Relaxed structures: WTi2SiC4

In WTi2SiC4, one C atom in 16 (next to 1 Si, 2 Ti and 1 W) was replaced by B, P or Ge. All runs used one cell of 32 atoms, in which the atoms and the lattice relaxed.

WTi2SiC4 (Pm), relaxed in r2SCAN+D3(BJ)-ATM:
{"group": "Pm", "cell": {"a": 5.751, "b": 3.216, "c": 10.598, "beta": 91.46}, "sites": [["C", "1a", 0.0072, 0, 0.0027], ["C", "1a", 0.3088, 0, 0.7399], ["C", "1a", 0.6897, 0, 0.2686], ["C", "1a", 0.9782, 0, 0.5096], ["C", "1b", 0.1842, 0.5, 0.2487], ["C", "1b", 0.497, 0.5, 0.4918], ["C", "1b", 0.5032, 0.5, 0.9905], ["C", "1b", 0.8434, 0.5, 0.7443], ["Si", "1a", 0.6612, 0, 0.444], ["Si", "1a", 0.9897, 0, 0.6917], ["Ti", "1a", 0.328, 0, 0.934], ["Ti", "1b", 0.4954, 0.5, 0.6943], ["Ti", "1b", 0.5215, 0.5, 0.1846], ["Ti", "1b", 0.8336, 0.5, 0.9401], ["W", "1a", 0.9982, 0, 0.1879], ["W", "1b", 0.1606, 0.5, 0.4312]]}

B substituting for C (next to 1 Si, 2 Ti and 1 W) in WTi2SiC4 (Pm), 1 in 16, relaxed in r2SCAN:
32
Lattice="0 -6.4666 0 5.742 -3.2333 -0.0902 -0.1648 3.2333 10.7061" pbc="T T T"
C 5.706 -6.467 -0.074
C 2.837 -4.853 0.071
C 2.837 -1.614 0.071
Ti 0.934 -4.854 0.648
Ti 3.838 -3.233 0.638
Ti 0.934 -1.613 0.648
Ti 3.84 -6.467 0.656
C 3.942 -6.467 2.721
C 0.876 -4.851 2.727
C 3.936 -3.233 2.693
C 0.876 -1.616 2.727
Ti 2.877 -4.847 3.234
Ti 2.877 -1.619 3.234
Si 0.031 -3.233 3.307
Si 0.02 0 3.287
C 0.089 -3.233 5.242
C 0.079 0 5.204
C 2.885 -4.829 5.384
C 2.885 -1.637 5.384
Si 1.898 -3.233 5.922
Si 1.908 0 5.856
W 4.799 -4.838 6.015
W 4.799 -1.628 6.015
C 1.6 -3.233 7.788
B 1.521 0 7.791
C 4.506 -4.871 7.961
C 4.506 -1.595 7.961
W 5.563 -6.467 8.587
W 5.462 -3.233 8.645
Ti 2.588 -4.823 8.721
Ti 2.588 -1.643 8.721
C 5.53 0 10.569

B substituting for C (next to 1 Si, 2 Ti and 1 W) in WTi2SiC4 (Pm), 1 in 16, relaxed in PBEsol:
32
Lattice="0 -6.4387 0 5.716 -3.2193 -0.1085 -0.1993 3.2193 10.6325" pbc="T T T"
C 5.67 -6.439 -0.07
C 2.808 -4.833 0.057
C 2.808 -1.606 0.057
Ti 3.809 -6.439 0.635
Ti 3.807 -3.219 0.613
Ti 0.921 -4.835 0.651
Ti 0.921 -1.604 0.651
C 3.921 -6.439 2.684
C 0.88 -4.83 2.712
C 3.914 -3.219 2.653
C 0.88 -1.609 2.712
Ti 2.869 -4.826 3.194
Ti 2.869 -1.613 3.194
Si 0.033 -3.219 3.277
Si 0.022 0 3.254
C 0.089 -3.219 5.21
C 0.083 0 5.17
C 2.903 -4.806 5.335
C 2.903 -1.633 5.335
Si 1.929 0 5.777
Si 1.905 -3.219 5.863
W 4.806 -4.815 5.969
W 4.806 -1.624 5.969
C 1.536 -3.219 7.721
B 1.424 0 7.689
C 4.416 -4.851 7.913
C 4.416 -1.587 7.913
W 5.475 -6.439 8.513
W 5.365 -3.219 8.578
Ti 2.51 -4.809 8.656
Ti 2.51 -1.629 8.656
C 5.457 0 10.495

B substituting for C (next to 1 Si, 2 Ti and 1 W) in WTi2SiC4 (Pm), 1 in 16, relaxed in r2SCAN+D3(BJ)-ATM:
32
Lattice="0 -6.4488 0 5.7286 -3.2244 -0.0918 -0.1677 3.2244 10.6811" pbc="T T T"
C 5.691 -6.449 -0.071
C 2.828 -4.839 0.07
C 2.828 -1.609 0.07
Ti 0.931 -4.841 0.649
Ti 3.827 -3.224 0.635
Ti 0.931 -1.607 0.649
Ti 3.828 -6.449 0.654
C 3.934 -6.449 2.713
C 0.876 -4.838 2.721
C 3.929 -3.224 2.685
C 0.876 -1.611 2.721
Ti 2.871 -4.834 3.225
Ti 2.871 -1.615 3.225
Si 0.032 -3.224 3.297
Si 0.022 0 3.278
C 0.092 -3.224 5.226
C 0.082 0 5.189
C 2.882 -4.816 5.369
C 2.882 -1.632 5.369
Si 1.907 0 5.84
Si 1.897 -3.224 5.906
W 4.793 -4.825 6
W 4.793 -1.624 6
C 1.591 -3.224 7.766
B 1.506 0 7.769
C 4.484 -4.858 7.942
C 4.484 -1.59 7.942
W 5.543 -6.449 8.565
W 5.439 -3.224 8.628
Ti 2.573 -4.811 8.7
Ti 2.573 -1.638 8.7
C 5.512 0 10.544

B substituting for C (next to 1 Si, 2 Ti and 1 W) in WTi2SiC4 (Pm), 1 in 16, relaxed in HSE06:
32
Lattice="0 -6.4494 0 5.6986 -3.2247 -0.1157 -0.2115 3.2247 10.6805" pbc="T T T"
C 5.654 -6.449 -0.079
C 2.806 -4.84 0.054
C 2.806 -1.609 0.054
Ti 3.799 -6.449 0.633
Ti 0.916 -4.84 0.64
Ti 3.794 -3.225 0.614
Ti 0.916 -1.609 0.64
C 3.896 -6.449 2.691
C 0.87 -4.838 2.713
C 3.892 -3.225 2.66
C 0.87 -1.611 2.713
Ti 2.857 -4.833 3.211
Ti 2.857 -1.616 3.211
Si 0.027 -3.225 3.294
Si 0.017 0 3.276
C 0.087 -3.225 5.224
C 0.089 0 5.186
C 2.892 -4.811 5.356
C 2.892 -1.639 5.356
Si 1.913 0 5.819
Si 1.888 -3.225 5.897
W 4.786 -4.82 6.004
W 4.786 -1.63 6.004
B 1.412 0 7.724
C 1.512 -3.225 7.752
C 4.392 -4.858 7.938
C 4.392 -1.591 7.938
W 5.446 -6.449 8.55
W 5.346 -3.225 8.604
Ti 2.491 -4.815 8.69
Ti 2.491 -1.634 8.69
C 5.427 0 10.534

P substituting for C (next to 1 Si, 2 Ti and 1 W) in WTi2SiC4 (Pm), 1 in 16, relaxed in r2SCAN:
32
Lattice="0 -6.495 0 5.7902 -3.2475 -0.0784 -0.1442 3.2475 10.7754" pbc="T T T"
C 5.749 -6.495 -0.029
C 2.859 -4.866 0.209
C 2.859 -1.629 0.209
Ti 3.887 -6.495 0.724
Ti 0.927 -4.887 0.665
Ti 3.905 -3.248 0.681
Ti 0.927 -1.608 0.665
C 0.849 -4.874 2.743
C 3.97 -3.248 2.707
C 0.849 -1.621 2.743
C 3.977 -6.495 2.775
Ti 2.878 -4.866 3.19
Ti 2.878 -1.629 3.19
Si 0.019 -3.248 3.341
Si -0.004 0 3.302
C 0.03 0 5.219
C 2.884 -4.839 5.34
C 0.077 -3.248 5.29
C 2.884 -1.656 5.34
Si 1.921 0 5.63
Si 1.911 -3.248 5.94
W 4.787 -4.87 6.034
W 4.787 -1.625 6.034
C 1.679 -3.248 7.837
P 1.703 0 7.849
C 4.595 -4.926 7.989
C 4.595 -1.569 7.989
W -0.098 -3.248 8.693
W 5.388 -3.248 8.801
Ti 2.774 -4.685 8.941
Ti 2.774 -1.81 8.941
C 5.612 -6.495 10.614

P substituting for C (next to 1 Si, 2 Ti and 1 W) in WTi2SiC4 (Pm), 1 in 16, relaxed in PBEsol:
32
Lattice="0 -6.4656 0 5.773 -3.2328 -0.0848 -0.1569 3.2328 10.6851" pbc="T T T"
C 5.742 -6.466 -0.036
C 2.846 -4.847 0.24
C 2.846 -1.619 0.24
Ti 3.887 -6.466 0.717
Ti 0.92 -4.868 0.663
Ti 3.898 -3.233 0.67
Ti 0.92 -1.597 0.663
C 3.966 -6.466 2.747
C 0.844 -4.852 2.721
C 3.956 -3.233 2.678
C 0.844 -1.614 2.721
Ti 2.865 -4.844 3.129
Ti 2.865 -1.622 3.129
Si 0.019 -3.233 3.309
Si -0.006 0 3.265
C 0.025 0 5.184
C 2.884 -4.814 5.273
C 0.066 -3.233 5.256
C 2.884 -1.652 5.273
Si 1.928 0 5.542
Si 1.915 -3.233 5.878
W 4.776 -4.844 5.973
W 4.776 -1.622 5.973
C 1.664 -3.233 7.771
P 1.691 0 7.772
C 4.54 -4.905 7.926
C 4.54 -1.56 7.926
W -0.117 -3.233 8.619
W 5.357 -3.233 8.71
Ti 2.74 -4.661 8.89
Ti 2.74 -1.805 8.89
C 5.58 -6.466 10.523

P substituting for C (next to 1 Si, 2 Ti and 1 W) in WTi2SiC4 (Pm), 1 in 16, relaxed in r2SCAN+D3(BJ)-ATM:
32
Lattice="0 -6.4794 0 5.7736 -3.2397 -0.0802 -0.1474 3.2397 10.7507" pbc="T T T"
C 5.733 -6.479 -0.031
C 2.85 -4.856 0.213
C 2.85 -1.624 0.213
Ti 3.877 -6.479 0.724
Ti 0.923 -4.876 0.664
Ti 3.895 -3.24 0.68
Ti 0.923 -1.603 0.664
C 0.844 -4.861 2.736
C 3.958 -3.24 2.701
C 0.844 -1.618 2.736
C 3.965 -6.479 2.77
Ti 2.869 -4.853 3.18
Ti 2.869 -1.626 3.18
Si 0.018 -3.24 3.333
Si -0.004 0 3.292
C 0.033 0 5.205
C 2.877 -4.826 5.324
C 0.078 -3.24 5.276
C 2.877 -1.654 5.324
Si 1.92 0 5.611
Si 1.908 -3.24 5.924
W 4.776 -4.856 6.018
W 4.776 -1.623 6.018
C 1.671 -3.24 7.815
P 1.698 0 7.824
C 4.572 -4.913 7.97
C 4.572 -1.566 7.97
W -0.103 -3.24 8.671
W 5.371 -3.24 8.778
Ti 2.755 -4.674 8.925
Ti 2.755 -1.806 8.925
C 5.591 -6.479 10.589

P substituting for C (next to 1 Si, 2 Ti and 1 W) in WTi2SiC4 (Pm), 1 in 16, relaxed in HSE06:
32
Lattice="0 -6.4621 0 5.772 -3.231 -0.0937 -0.1725 3.231 10.7471" pbc="T T T"
C 5.712 -6.462 -0.034
C 2.847 -4.842 0.196
C 2.847 -1.62 0.196
Ti 3.869 -6.462 0.716
Ti 0.922 -4.86 0.656
Ti 3.891 -3.231 0.667
Ti 0.922 -1.602 0.656
C 0.856 -4.848 2.727
C 3.955 -3.231 2.679
C 0.856 -1.614 2.727
C 3.961 -6.462 2.753
Ti 2.872 -4.839 3.17
Ti 2.872 -1.623 3.17
Si 0.025 -3.231 3.338
Si 0.002 0 3.292
C 0.029 0 5.195
C 2.879 -4.81 5.311
C 0.07 -3.231 5.269
C 2.879 -1.652 5.311
Si 1.909 0 5.589
Si 1.895 -3.231 5.914
W 4.759 -4.839 6.029
W 4.759 -1.623 6.029
C 1.632 -3.231 7.812
P 1.662 0 7.797
C 4.533 -4.897 7.973
C 4.533 -1.565 7.973
W -0.13 -3.231 8.678
W 5.351 -3.231 8.766
Ti 2.718 -4.668 8.912
Ti 2.718 -1.795 8.912
C 5.56 0 10.59

Ge substituting for C (next to 1 Si, 2 Ti and 1 W) in WTi2SiC4 (Pm), 1 in 16, relaxed in r2SCAN:
32
Lattice="0 -6.49 0 5.783 -3.245 -0.0908 -0.1659 3.245 10.8501" pbc="T T T"
C 5.743 -6.49 -0.035
C 2.844 -4.866 0.225
C 2.844 -1.624 0.225
Ti 3.883 -6.49 0.743
Ti 0.915 -4.884 0.694
Ti 3.896 -3.245 0.682
Ti 0.915 -1.606 0.694
C 3.971 -3.245 2.7
C 3.987 -6.49 2.787
C 0.857 -4.871 2.763
C 0.857 -1.619 2.763
Ti 2.89 -4.863 3.222
Ti 2.89 -1.627 3.222
Si -0.002 0 3.32
Si 0.034 -3.245 3.375
C 0.051 0 5.227
C 0.105 -3.245 5.31
C 2.945 -4.809 5.363
C 2.945 -1.681 5.363
Si 1.974 0 5.553
Si 1.93 -3.245 5.972
W 4.83 -4.854 6.078
W 4.83 -1.636 6.078
Ge 1.598 0 7.83
C 1.595 -3.245 7.868
C 4.495 -4.92 8.034
C 4.495 -1.57 8.034
W 5.603 -6.49 8.65
W 5.262 -3.245 8.873
Ti 2.722 -4.654 9.044
Ti 2.722 -1.836 9.044
C 5.581 -6.49 10.662

Ge substituting for C (next to 1 Si, 2 Ti and 1 W) in WTi2SiC4 (Pm), 1 in 16, relaxed in PBEsol:
32
Lattice="0 -6.4547 0 5.7422 -3.2273 -0.1212 -0.2229 3.2273 10.7804" pbc="T T T"
C 5.698 -6.455 -0.078
C 2.806 -4.84 0.241
C 2.806 -1.615 0.241
Ti 3.855 -6.455 0.72
Ti 0.889 -4.859 0.697
Ti 3.866 -3.227 0.658
Ti 0.889 -1.595 0.697
C 3.956 -6.455 2.747
C 0.85 -4.845 2.749
C 3.942 -3.227 2.66
C 0.85 -1.609 2.749
Ti 2.87 -4.835 3.165
Ti 2.87 -1.62 3.165
Si 0.001 0 3.302
Si 0.037 -3.227 3.354
C 0.072 0 5.214
C 2.961 -4.768 5.299
C 0.102 -3.227 5.276
C 2.961 -1.687 5.299
Si 2.018 0 5.428
Si 1.928 -3.227 5.911
W 4.826 -4.826 6.03
W 4.826 -1.629 6.03
Ge 1.482 0 7.691
C 1.49 -3.227 7.795
C 4.334 -4.903 7.966
C 4.334 -1.551 7.966
W 5.46 -6.455 8.569
W 5.125 -3.227 8.77
Ti 2.592 -4.627 9.007
Ti 2.592 -1.828 9.007
C 5.471 0 10.574

Ge substituting for C (next to 1 Si, 2 Ti and 1 W) in WTi2SiC4 (Pm), 1 in 16, relaxed in r2SCAN+D3(BJ)-ATM:
32
Lattice="0 -6.4731 0 5.7665 -3.2366 -0.0946 -0.1729 3.2366 10.8225" pbc="T T T"
C 5.727 -6.473 -0.041
C 2.833 -4.853 0.23
C 2.833 -1.62 0.23
Ti 3.872 -6.473 0.739
Ti 0.909 -4.872 0.694
Ti 3.885 -3.237 0.678
Ti 0.909 -1.601 0.694
C 3.961 -3.237 2.69
C 3.976 -6.473 2.778
C 0.853 -4.858 2.757
C 0.853 -1.615 2.757
Ti 2.882 -4.85 3.208
Ti 2.882 -1.623 3.208
Si -0.001 0 3.31
Si 0.034 -3.237 3.367
C 0.059 0 5.213
C 2.942 -4.794 5.344
C 0.105 -3.237 5.296
C 2.942 -1.679 5.344
Si 1.978 0 5.53
Si 1.928 -3.237 5.953
W 4.822 -4.838 6.061
W 4.822 -1.635 6.061
C 1.58 -3.237 7.843
Ge 1.58 0 7.797
C 4.462 -4.909 8.013
C 4.462 -1.564 8.013
W 5.573 -6.473 8.623
W 5.234 -3.237 8.844
Ti 2.695 -4.644 9.024
Ti 2.695 -1.829 9.024
C 5.556 -6.473 10.632

Ge substituting for C (next to 1 Si, 2 Ti and 1 W) in WTi2SiC4 (Pm), 1 in 16, relaxed in HSE06:
32
Lattice="0 -6.4793 0 5.7216 -3.2397 -0.1426 -0.2614 3.2397 10.8345" pbc="T T T"
C 5.652 -6.479 -0.083
C 2.794 -4.863 0.186
C 2.794 -1.616 0.186
Ti 3.83 -3.24 0.642
Ti 3.821 -6.479 0.708
Ti 0.881 -4.874 0.682
Ti 0.881 -1.606 0.682
C 3.916 -6.479 2.744
C 0.844 -4.862 2.746
C 3.911 -3.24 2.652
C 0.844 -1.617 2.746
Ti 2.86 -4.848 3.193
Ti 2.86 -1.631 3.193
Si -0.001 0 3.318
Si 0.027 -3.24 3.373
C 0.088 0 5.219
C 2.941 -4.779 5.329
C 0.082 -3.24 5.279
C 2.941 -1.7 5.329
Si 2.001 0 5.497
Si 1.884 -3.24 5.943
W 4.798 -4.827 6.071
W 4.798 -1.652 6.071
Ge 1.44 0 7.71
C 1.419 -3.24 7.834
C 4.305 -4.903 8.005
C 4.305 -1.577 8.005
W 5.396 -6.479 8.612
W 5.105 -3.24 8.799
Ti 2.537 -4.666 9.005
Ti 2.537 -1.814 9.005
C 5.397 0 10.636
